CaZrRh6Si4 (P6/mmm)

The starting structure is that of YRu3Si2 (P6/mmm), with Ru replaced by Rh and Y replaced by equal parts of Ca and Zr in one ordered arrangement.

How was it computed?
PBE: plane-wave DFT (GPAW), gave the structure
MACE-MPA-0: machine-learned potential, relaxed for itself

Computing times, on virtual CPUs of a shared server
Method | k-points | One run
PBE (GPAW) | 7×7×4 | 2.3 min on 4 CPUs
MACE-MPA-0 | n/a | under 1 s on 1 CPU
One run is the wall time to compute the 12-atom cell from scratch, at fixed geometry with those k-points, plus any analysis of its bands, orbitals and charges, which differs between methods.

A machine-learned potential finds that this structure, once disturbed, distorts and gains at least 54 meV per atom. The density of states is a broadened average over interpolated bands, and can be 20% or more from the value at the Fermi level itself.

What does the calculation predict?
Property | PBE | MACE-MPA-0
Formation energy (eV/atom) | −0.821 | −0.862
Volume per atom (Å³) | 16.01 | 16.04
Density of states within 0.4 eV of E_F (states/eV per atom) | 0.37 | n/a

It has no band gap in PBE, and the states at the Fermi level are mainly Rh d. With 9×9×6 k-points in place of 7×7×4, PBE gives a density of states within 0.4 eV of E_F of 0.40 states/eV per atom.

What is known of its stability?
At 0 K, MACE-MPA-0 finds it unstable, with imaginary vibration at the zone centre (down to 127i cm⁻¹).

Where are the atoms?
The crystal is hexagonal (P6/mmm). Its primitive cell in POSCAR format:
CaZrRh6Si4
1.0
5.485 0 0
-2.7425 4.7501 0
0 0 7.3726
Si Ca Zr Rh
4 1 1 6
Direct
0.6667 0.3333 0
0.3333 0.6667 0
0.6667 0.3333 0.5
0.3333 0.6667 0.5
0 0 0.5
0 0 0
0.5 0.5 0.2461
0.5 0 0.2461
0 0.5 0.2461
0.5 0.5 0.7539
0.5 0 0.7539
0 0.5 0.7539